Relaxed structures: ZrCoZn

In ZrCoZn, a fraction x of the Zr atoms was replaced by Hf. Every composition used one cell of 12 atoms with 4 of these sites, and the atoms and the lattice relaxed.

ZrCoZn (P21/m), relaxed in r2SCAN (VASP):
{"group": "P2_1/m", "cell": {"a": 4.001, "b": 5.096, "c": 4.893, "beta": 114.09}, "sites": [["Co", "2e", 0.403, 0.25, 0.8055], ["Zn", "2a", 0, 0, 0], ["Zr", "2e", 0.2932, 0.75, 0.5861]]}

ZrCoZn (P21/m), relaxed in PBEsol (VASP):
{"group": "P2_1/m", "cell": {"a": 3.981, "b": 5.057, "c": 4.857, "beta": 114.19}, "sites": [["Co", "2e", 0.4028, 0.25, 0.8054], ["Zn", "2a", 0, 0, 0], ["Zr", "2e", 0.2935, 0.75, 0.587]]}

HfZr3Co4Zn4 (Cm), relaxed in PBEsol (VASP):
{"group": "Cm", "cell": {"a": 7.955, "b": 10.085, "c": 4.848, "beta": 114.2}, "sites": [["Co", "2a", 0.0757, 0, 0.8036], ["Co", "2a", 0.0772, 0.5, 0.8075], ["Co", "4b", 0.1738, 0.2512, 0.1953], ["Hf", "2a", 0.2282, 0.5, 0.4137], ["Zn", "4b", 0.3748, 0.3752, 0.9989], ["Zn", "4b", 0.3751, 0.1249, 0.0005], ["Zr", "2a", 0.2286, 0, 0.4136], ["Zr", "4b", 0.0215, 0.2498, 0.5861]]}

HfZrCo2Zn2 (Pm), relaxed in r2SCAN (VASP):
{"group": "Pm", "cell": {"a": 3.992, "b": 5.06, "c": 4.87, "beta": 114.13}, "sites": [["Co", "1a", 0.4025, 0, 0.8043], ["Co", "1b", 0.5967, 0.5, 0.194], ["Hf", "1b", 0.2928, 0.5, 0.5851], ["Zn", "2c", 0.0003, 0.2508, 0.0005], ["Zr", "1a", 0.7076, 0, 0.4156]]}

HfZrCo2Zn2 (Pm), relaxed in PBEsol (VASP):
{"group": "Pm", "cell": {"a": 3.973, "b": 5.027, "c": 4.84, "beta": 114.2}, "sites": [["Co", "1a", 0.4023, 0, 0.8042], ["Co", "1b", 0.5969, 0.5, 0.1941], ["Hf", "1b", 0.2929, 0.5, 0.5857], ["Zn", "2c", 0.0003, 0.2505, 0.0006], ["Zr", "1a", 0.7073, 0, 0.4147]]}

Hf3ZrCo4Zn4 (Cm), relaxed in PBEsol (VASP):
{"group": "Cm", "cell": {"a": 7.937, "b": 10.029, "c": 4.83, "beta": 114.2}, "sites": [["Co", "2a", 0.4231, 0, 0.1939], ["Co", "2a", 0.4245, 0.5, 0.1974], ["Co", "4b", 0.3264, 0.249, 0.8052], ["Hf", "2a", 0.2714, 0, 0.5848], ["Hf", "4b", 0.4787, 0.2501, 0.415], ["Zn", "4b", 0.1247, 0.3748, 0.9988], ["Zn", "4b", 0.1251, 0.1251, 0.0005], ["Zr", "2a", 0.2711, 0.5, 0.5847]]}

HfCoZn (P21/m), relaxed in r2SCAN (VASP):
{"group": "P2_1/m", "cell": {"a": 3.982, "b": 5.028, "c": 4.847, "beta": 114.16}, "sites": [["Co", "2e", 0.4028, 0.25, 0.805], ["Hf", "2e", 0.292, 0.75, 0.5836], ["Zn", "2a", 0, 0, 0]]}

HfCoZn (P21/m), relaxed in PBEsol (VASP):
{"group": "P2_1/m", "cell": {"a": 3.964, "b": 5.001, "c": 4.821, "beta": 114.21}, "sites": [["Co", "2e", 0.4026, 0.25, 0.8046], ["Hf", "2e", 0.2923, 0.75, 0.5842], ["Zn", "2a", 0, 0, 0]]}
